Relaxed structures: ScAgO2

Biaxial strain was applied to ScAgO2 in the (0001) plane. Positive strain is tensile. The atoms and the rest of the lattice relaxed, so that the only stress is the imposed one.

ScAgO2 (P63/mmc), relaxed in vdW-DF-cx (SIESTA):
{"group": "P6_3/mmc", "cell": {"a": 3.194, "c": 12.413}, "sites": [["Ag", "2c", "1/3", "2/3", 0.25], ["O", "4f", "1/3", "2/3", 0.0823], ["Sc", "2a", 0, 0, 0]]}

ScAgO2 (P63/mmc), -1% biaxial strain in the (0001) plane, relaxed in PBEsol (Quantum ESPRESSO):
{"group": "P6_3/mmc", "cell": {"a": 3.157, "c": 12.359}, "sites": [["Ag", "2c", "1/3", "2/3", 0.25], ["O", "4f", "1/3", "2/3", 0.0835], ["Sc", "2a", 0, 0, 0]]}

ScAgO2 (P63/mmc), -1% biaxial strain in the (0001) plane, relaxed in r2SCAN (VASP):
{"group": "P6_3/mmc", "cell": {"a": 3.18, "c": 12.466}, "sites": [["Ag", "2c", "1/3", "2/3", 0.25], ["O", "4f", "1/3", "2/3", 0.0836], ["Sc", "2a", 0, 0, 0]]}

ScAgO2 (P63/mmc), -1% biaxial strain in the (0001) plane, relaxed in vdW-DF-cx (SIESTA):
{"group": "P6_3/mmc", "cell": {"a": 3.162, "c": 12.473}, "sites": [["Ag", "2c", "1/3", "2/3", 0.25], ["O", "4f", "1/3", "2/3", 0.083], ["Sc", "2a", 0, 0, 0]]}

ScAgO2 (P63/mmc), -0.5% biaxial strain in the (0001) plane, relaxed in PBEsol (Quantum ESPRESSO):
{"group": "P6_3/mmc", "cell": {"a": 3.173, "c": 12.327}, "sites": [["Ag", "2c", "1/3", "2/3", 0.25], ["O", "4f", "1/3", "2/3", 0.0831], ["Sc", "2a", 0, 0, 0]]}

ScAgO2 (P63/mmc), -0.5% biaxial strain in the (0001) plane, relaxed in r2SCAN (VASP):
{"group": "P6_3/mmc", "cell": {"a": 3.196, "c": 12.437}, "sites": [["Ag", "2c", "1/3", "2/3", 0.25], ["O", "4f", "1/3", "2/3", 0.0832], ["Sc", "2a", 0, 0, 0]]}

ScAgO2 (P63/mmc), -0.5% biaxial strain in the (0001) plane, relaxed in vdW-DF-cx (SIESTA):
{"group": "P6_3/mmc", "cell": {"a": 3.178, "c": 12.443}, "sites": [["Ag", "2c", "1/3", "2/3", 0.25], ["O", "4f", "1/3", "2/3", 0.0826], ["Sc", "2a", 0, 0, 0]]}

ScAgO2 (P63/mmc), +0.5% biaxial strain in the (0001) plane, relaxed in PBEsol (Quantum ESPRESSO):
{"group": "P6_3/mmc", "cell": {"a": 3.205, "c": 12.265}, "sites": [["Ag", "2c", "1/3", "2/3", 0.25], ["O", "4f", "1/3", "2/3", 0.0824], ["Sc", "2a", 0, 0, 0]]}

ScAgO2 (P63/mmc), +0.5% biaxial strain in the (0001) plane, relaxed in r2SCAN (VASP):
{"group": "P6_3/mmc", "cell": {"a": 3.228, "c": 12.378}, "sites": [["Ag", "2c", "1/3", "2/3", 0.25], ["O", "4f", "1/3", "2/3", 0.0826], ["Sc", "2a", 0, 0, 0]]}

ScAgO2 (P63/mmc), +0.5% biaxial strain in the (0001) plane, relaxed in vdW-DF-cx (SIESTA):
{"group": "P6_3/mmc", "cell": {"a": 3.21, "c": 12.384}, "sites": [["Ag", "2c", "1/3", "2/3", 0.25], ["O", "4f", "1/3", "2/3", 0.0819], ["Sc", "2a", 0, 0, 0]]}

ScAgO2 (P63/mmc), +1% biaxial strain in the (0001) plane, relaxed in PBEsol (Quantum ESPRESSO):
{"group": "P6_3/mmc", "cell": {"a": 3.221, "c": 12.233}, "sites": [["Ag", "2c", "1/3", "2/3", 0.25], ["O", "4f", "1/3", "2/3", 0.082], ["Sc", "2a", 0, 0, 0]]}

ScAgO2 (P63/mmc), +1% biaxial strain in the (0001) plane, relaxed in r2SCAN (VASP):
{"group": "P6_3/mmc", "cell": {"a": 3.244, "c": 12.348}, "sites": [["Ag", "2c", "1/3", "2/3", 0.25], ["O", "4f", "1/3", "2/3", 0.0822], ["Sc", "2a", 0, 0, 0]]}

ScAgO2 (P63/mmc), +1% biaxial strain in the (0001) plane, relaxed in vdW-DF-cx (SIESTA):
{"group": "P6_3/mmc", "cell": {"a": 3.226, "c": 12.354}, "sites": [["Ag", "2c", "1/3", "2/3", 0.25], ["O", "4f", "1/3", "2/3", 0.0816], ["Sc", "2a", 0, 0, 0]]}

ScAgO2 (P63/mmc), +1% biaxial strain in the (0001) plane, other dimensions held, relaxed in PBEsol (Quantum ESPRESSO):
{"group": "P6_3/mmc", "cell": {"a": 3.221, "c": 12.296}, "sites": [["Ag", "2c", "1/3", "2/3", 0.25], ["O", "4f", "1/3", "2/3", 0.0822], ["Sc", "2a", 0, 0, 0]]}

ScAgO2 (P63/mmc), +1% biaxial strain in the (0001) plane, other dimensions held, relaxed in r2SCAN (VASP):
{"group": "P6_3/mmc", "cell": {"a": 3.244, "c": 12.408}, "sites": [["Ag", "2c", "1/3", "2/3", 0.25], ["O", "4f", "1/3", "2/3", 0.0823], ["Sc", "2a", 0, 0, 0]]}

ScAgO2 (P63/mmc), +1% biaxial strain in the (0001) plane, other dimensions held, relaxed in vdW-DF-cx (SIESTA):
{"group": "P6_3/mmc", "cell": {"a": 3.226, "c": 12.413}, "sites": [["Ag", "2c", "1/3", "2/3", 0.25], ["O", "4f", "1/3", "2/3", 0.0817], ["Sc", "2a", 0, 0, 0]]}
